Cubic KNbCl6 from first principles

This crystal was built from KNbCl6 (P21) by relaxing it anew from a structure of space group R3m.

The geometry is from PBE+D3(BJ) (VASP, 450 eV cutoff) under symmetry constraints. Single-point runs followed with the hybrid PBE0 (Quantum ESPRESSO) and MS2 (GPAW).

Computing times, on virtual CPUs of a shared server
Method | k-points | One run
PBE+D3(BJ) (VASP) | 4×4×4 | not given
MS2 (GPAW) | 4×4×4 | 3.2 min on 2 CPUs
PBE0 (Quantum ESPRESSO) | 2×2×2 | not given
One run is the wall time to compute the 8-atom cell from scratch, at fixed geometry with those k-points, plus any analysis of its bands, orbitals and charges, which differs between methods.

The cell relaxed into a higher symmetry, space group 216.

The crystal is cubic (F-43m). Its primitive cell in JSON:
{"lattice_angstrom": [[3.4681, 2.0023, 5.6633], [-3.4681, 2.0023, 5.6633], [0.0, -4.0046, 5.6633]], "species": ["Cl", "Cl", "Cl", "Cl", "Cl", "Cl", "K", "Nb"], "fractional": [[0.7518, 0.7518, 0.2342], [0.7518, 0.2342, 0.7518], [0.2342, 0.7518, 0.7518], [0.2342, 0.2342, 0.7518], [0.2342, 0.7518, 0.2342], [0.7518, 0.2342, 0.2342], [0.743, 0.743, 0.743], [0.993, 0.993, 0.993]]}

Band gap (eV): PBE+D3(BJ) gives 2.06, PBE0 gives 3.88, MS2 gives 2.35
Formation energy (eV/atom): PBE+D3(BJ) gives −1.568
Volume per atom (Å³): PBE+D3(BJ) gives 29.50
Mean static permittivity: PBE+D3(BJ) gives 7.1
Bulk modulus (GPa): PBE+D3(BJ) gives 12
Long-wavelength refractive index: PBE+D3(BJ) gives 1.84
Shear modulus (GPa): PBE+D3(BJ) gives 5

In PBE+D3(BJ) the gap is nearly direct; the valence edge is mainly Cl p; the conduction edge is mainly Nb d.

At 0 K, PBE+D3(BJ) finds it unstable, with imaginary vibration at the zone centre (down to 27i cm⁻¹). In PBE+D3(BJ) another structure, of space group P21, lies 4 meV/atom lower.